Monoclinic TaSn3SSe7 from first principles

The starting structure is that of SnSe2 (P-3m1), with 1/8 of the Se replaced by S and 1/4 of the Sn replaced by Ta in one ordered arrangement.

r2SCAN+D3(BJ): meta-GGA DFT (our DFT code), gave the structure
rVV10: plane-wave DFT (our DFT code), relaxed for itself
HSE06+D3(BJ): hybrid DFT (our DFT code), relaxed for itself

Computing times, on virtual CPUs of a shared AMD EPYC server
Method | k-points | One run
r2SCAN+D3(BJ) (our DFT code) | 5×8×2 | 2.3 min on 1 CPU
r2SCAN+D3(BJ) (VASP) | 5×8×2 | not given
rVV10 (our DFT code) | 5×8×2 | 1.7 min on 1 CPU
r2SCAN+rVV10 (VASP) | 5×8×2 | not given
MN15-L (VASP) | 5×8×2 | not given
HSE06+D3(BJ) (our DFT code) | 5×8×2 | 90 s on 6 CPUs
One run is the wall time to compute the 12-atom cell from scratch, at fixed geometry with those k-points, plus any analysis of its bands, orbitals and charges, which differs between methods.

The formation energy's elemental references include the S8 molecule. HSE06+D3(BJ) (our DFT code): In tests on layered crystals, this functional made a layer's own lattice about 1% too small, and put the layers about 3% too close. HSE06+D3(BJ) tends to make a metal's bands too wide and its moments too large, so a GGA is often nearer to measurement. The density of states is a broadened average over interpolated bands, and can be 20% or more from the value at the Fermi level itself.

The crystal is monoclinic (Pm). Its primitive cell in fractional coordinates:
a, b, c = 6.166, 3.714, 13.38 Å; α, β, γ = 90°, 90.46°, 90°
S 0.2371 0 0.1685
Se 0.2498 0.5 0.919
Se 0.7337 0 0.8334
Se 0.248 0 0.668
Se 0.733 0.5 0.5846
Se 0.2546 0.5 0.4081
Se 0.7756 0 0.321
Se 0.7585 0.5 0.0994
Sn 0.9876 0 0.9984
Sn 0.9935 0.5 0.7507
Sn 0.9852 0 0.5003
Ta 0.0433 0.5 0.2487

Property | r2SCAN+D3(BJ) | rVV10 | HSE06+D3(BJ)
Formation energy (eV/atom) | −0.564 | −0.434 | −0.547
Bulk modulus (GPa) | n/a | 33 | n/a
Density of states within 0.4 eV of E_F (states/eV per atom) | 0.19 | 0.26 | 0.13
Shear modulus (GPa) | n/a | 14 | n/a

At 0 K, rVV10 finds no imaginary vibration at the zone centre.